Relaxed structures: MgHgIn4S8

In MgHgIn4S8, one Hg atom in 4 was replaced by Zn or Au. All runs used one cell of 56 atoms, in which the atoms and the lattice relaxed.

MgHgIn4S8 (F-43m), relaxed in r2SCAN:
{"group": "F-43m", "cell": {"a": 10.873}, "sites": [["Hg", "4a", 0, 0, 0], ["In", "16e", 0.1242, 0.1242, 0.6242], ["Mg", "4c", 0.25, 0.25, 0.25], ["S", "16e", 0.1178, 0.1178, 0.3822], ["S", "16e", 0.1351, 0.1351, 0.8649]]}

Zn substituting for Hg in MgHgIn4S8 (F-43m), 1 in 4, relaxed in r2SCAN:
{"group": "P-43m", "cell": {"a": 10.835}, "sites": [["Hg", "3c", 0, 0.5, 0.5], ["In", "4e", 0.3753, 0.3753, 0.6247], ["In", "12i", 0.1221, 0.1221, 0.6284], ["Mg", "4e", 0.2497, 0.2497, 0.2497], ["S", "4e", 0.1269, 0.1269, 0.8731], ["S", "4e", 0.3821, 0.3821, 0.3821], ["S", "12i", 0.1186, 0.1186, 0.3836], ["S", "12i", 0.134, 0.3632, 0.6368], ["Zn", "1a", 0, 0, 0]]}

Zn substituting for Hg in MgHgIn4S8 (F-43m), 1 in 4, relaxed in PBEsol:
{"group": "P-43m", "cell": {"a": 10.78}, "sites": [["Hg", "3c", 0, 0.5, 0.5], ["In", "4e", 0.3753, 0.3753, 0.6247], ["In", "12i", 0.1222, 0.1222, 0.6284], ["Mg", "4e", 0.2497, 0.2497, 0.2497], ["S", "4e", 0.1268, 0.1268, 0.8732], ["S", "4e", 0.3823, 0.3823, 0.3823], ["S", "12i", 0.1185, 0.1185, 0.3839], ["S", "12i", 0.1338, 0.3635, 0.6365], ["Zn", "1a", 0, 0, 0]]}

Au substituting for Hg in MgHgIn4S8 (F-43m), 1 in 4, spin-polarized, relaxed in r2SCAN:
{"group": "P-43m", "cell": {"a": 10.854}, "sites": [["Au", "1a", 0, 0, 0], ["Hg", "3c", 0, 0.5, 0.5], ["In", "4e", 0.3757, 0.3757, 0.6243], ["In", "12i", 0.1233, 0.1233, 0.6263], ["Mg", "4e", 0.2494, 0.2494, 0.2494], ["S", "4e", 0.1316, 0.1316, 0.8684], ["S", "4e", 0.382, 0.382, 0.382], ["S", "12i", 0.1182, 0.1182, 0.3831], ["S", "12i", 0.1347, 0.3645, 0.6355]]}

Au substituting for Hg in MgHgIn4S8 (F-43m), 1 in 4, spin-polarized, relaxed in PBEsol:
{"group": "P-43m", "cell": {"a": 10.796}, "sites": [["Au", "1a", 0, 0, 0], ["Hg", "3c", 0, 0.5, 0.5], ["In", "4e", 0.3757, 0.3757, 0.6243], ["In", "12i", 0.1233, 0.1233, 0.6266], ["Mg", "4e", 0.2494, 0.2494, 0.2494], ["S", "4e", 0.1308, 0.1308, 0.8692], ["S", "4e", 0.3822, 0.3822, 0.3822], ["S", "12i", 0.1181, 0.1181, 0.3835], ["S", "12i", 0.1344, 0.3648, 0.6352]]}
